Cs3RbTe4 (Pm)

Cs3RbTe4 was built from CsTe (Pbam) by replacing 25% of the Cs by Rb in an ordered pattern.

We optimised the atoms and lattice with plane-wave r2SCAN in our DFT code, keeping the symmetry. We then ran the hybrid HSE06 (VASP) on the result. For comparison we relaxed it with PBEsol (our DFT code).

Computing times, on virtual CPUs of a shared AMD EPYC server
Method | k-points | One run
r2SCAN (our DFT code) | 5×3×6 | 3 min on 1 CPU
PBEsol (our DFT code) | 5×3×6 | 2.2 min on 1 CPU
LAK (VASP) | 5×3×6 | not given
HSE06 (VASP) | 3×2×3 | not given
DD-r2SCANH (VASP) | 3×2×3 | not given
One run is the wall time to compute the 8-atom cell from scratch, at fixed geometry with those k-points, plus any analysis of its bands, orbitals and charges, which differs between methods. One run of DD-r2SCANH (VASP) leaves out the run for its permittivity.

Spin-orbit coupling is left out of the properties listed below, though the crystal holds Te.

{"space_group": "Pm (No. 6)", "abc_angstrom": [6.162, 5.019, 11.569], "angles": [90, 90.91, 90], "sites": [["Te", "1b", 0.8544, 0.5, 0.3965], ["Te", "1b", 0.1294, 0.5, 0.5932], ["Te", "1b", 0.3773, 0.5, 0.1013], ["Te", "1b", 0.6485, 0.5, 0.9085], ["Rb", "1a", 0.8238, 0, 0.1367], ["Cs", "1a", 0.174, 0, 0.8658], ["Cs", "1a", 0.3269, 0, 0.3614], ["Cs", "1a", 0.6656, 0, 0.6366]]}

Property | Method and value
Band gap (eV) | r2SCAN gives 1.29, HSE06 gives 1.77, PBEsol gives 1.00
Formation energy (eV/atom) | r2SCAN gives −1.067, PBEsol gives −0.858
Volume per atom (Å³) | r2SCAN gives 44.71, PBEsol gives 41.53
Mean static permittivity | r2SCAN gives 8.3

In r2SCAN the gap is indirect; the valence edge is mainly Te p; the conduction edge is mainly Te p. The hybrid DD-r2SCANH in the program VASP disagrees on the band gap, giving 2.36 eV.

At 0 K, r2SCAN finds no imaginary vibration at the zone centre, though PBEsol finds a vibration that is very soft or unstable. Its r2SCAN energy of mixing from CsTe and RbTe in the Pbam structure is +4 meV/atom.